Relaxed structures: LiCd2GaSe4

In LiCd2GaSe4, every Li atom was replaced by Na, K or Ag. Each began in the structure of LiCd2GaSe4, and the atoms and the lattice relaxed within its symmetry.

NaCd2GaSe4 (I-4), relaxed in PBEsol:
{"group": "I-4", "cell": {"a": 5.965, "c": 12.325}, "sites": [["Cd", "2b", 0, 0, 0.5], ["Cd", "2d", 0, 0.5, 0.75], ["Ga", "2c", 0, 0.5, 0.25], ["Na", "2a", 0, 0, 0], ["Se", "8g", 0.2245, 0.7415, 0.3646]]}

KCd2GaSe4 (I-4), relaxed in PBEsol:
{"group": "I-4", "cell": {"a": 6.095, "c": 12.712}, "sites": [["Cd", "2b", 0, 0, 0.5], ["Cd", "2d", 0, 0.5, 0.75], ["Ga", "2c", 0, 0.5, 0.25], ["K", "2a", 0, 0, 0], ["Se", "8g", 0.2058, 0.7592, 0.3565]]}

AgCd2GaSe4 (I-4), relaxed in PBEsol:
{"group": "I-4", "cell": {"a": 5.928, "c": 11.92}, "sites": [["Ag", "2a", 0, 0, 0], ["Cd", "2b", 0, 0, 0.5], ["Cd", "2d", 0, 0.5, 0.75], ["Ga", "2c", 0, 0.5, 0.25], ["Se", "8g", 0.2312, 0.2636, 0.13]]}
